Relaxed structures: Li3InGa

One point defect at a time was put into Li3InGa: Li vacancy (next to 3 Ga, 4 In and 7 Li); In-on-Ga antisite; Li-on-In antisite. The perfect cell has 35 atoms. Its lattice was held, and the atoms relaxed.

A neutral Li vacancy (next to 3 Ga, 4 In and 7 Li) in Li3InGa (R3m), 35-atom cell, relaxed in PBEsol (GPAW):
{"group": "R3", "cell": {"a": 11.972, "c": 14.14}, "sites": [["Ga", "3a", 0, 0, 0.7807], ["Ga", "9b", 0.0449, 0.2303, 0.4593], ["Ga", "9b", 0.1463, 0.7204, 0.8021], ["In", "3a", 0, 0, 0.199], ["In", "9b", 0.0366, 0.2289, 0.865], ["In", "9b", 0.1389, 0.7158, 0.2039], ["Li", "3a", 0, 0, 0.5695], ["Li", "3a", 0, 0, 0.9903], ["Li", "9b", 0.042, 0.2424, 0.264], ["Li", "9b", 0.0495, 0.2311, 0.6607], ["Li", "9b", 0.0509, 0.2408, 0.071], ["Li", "9b", 0.1296, 0.7004, 0.6088], ["Li", "9b", 0.1389, 0.7173, 0.4097], ["Li", "9b", 0.1689, 0.702, 0.0064]]}

A neutral In-on-Ga antisite in Li3InGa (R3m), 35-atom cell, relaxed in PBEsol (GPAW):
{"group": "R3", "cell": {"a": 11.972, "c": 14.14}, "sites": [["Ga", "9b", 0.0459, 0.2364, 0.4611], ["Ga", "9b", 0.1434, 0.7132, 0.793], ["In", "3a", 0, 0, 0.2021], ["In", "3a", 0, 0, 0.7921], ["In", "9b", 0.0494, 0.2458, 0.8705], ["In", "9b", 0.1412, 0.7127, 0.2009], ["Li", "3a", 0, 0, 0.0003], ["Li", "3a", 0, 0, 0.4055], ["Li", "3a", 0, 0, 0.5948], ["Li", "9b", 0.0466, 0.2382, 0.075], ["Li", "9b", 0.0473, 0.237, 0.664], ["Li", "9b", 0.0527, 0.2387, 0.2693], ["Li", "9b", 0.1368, 0.7159, 0.4055], ["Li", "9b", 0.1448, 0.7142, 0.6001], ["Li", "9b", 0.1462, 0.7193, 0.9956]]}

A neutral Li-on-In antisite in Li3InGa (R3m), 35-atom cell, relaxed in PBEsol (GPAW):
{"group": "R3", "cell": {"a": 11.972, "c": 14.14}, "sites": [["Ga", "3a", 0, 0, 0.7945], ["Ga", "9b", 0.0468, 0.237, 0.4584], ["Ga", "9b", 0.1474, 0.7118, 0.8002], ["In", "9b", 0.0489, 0.2397, 0.866], ["In", "9b", 0.1412, 0.7137, 0.2019], ["Li", "3a", 0, 0, 0.189], ["Li", "3a", 0, 0, 0.4088], ["Li", "3a", 0, 0, 0.6021], ["Li", "3a", 0, 0, 0.9976], ["Li", "9b", 0.0431, 0.2362, 0.6607], ["Li", "9b", 0.0454, 0.23, 0.2642], ["Li", "9b", 0.0463, 0.2382, 0.0727], ["Li", "9b", 0.1371, 0.7146, 0.9994], ["Li", "9b", 0.1406, 0.7108, 0.4089], ["Li", "9b", 0.1462, 0.7159, 0.6037]]}
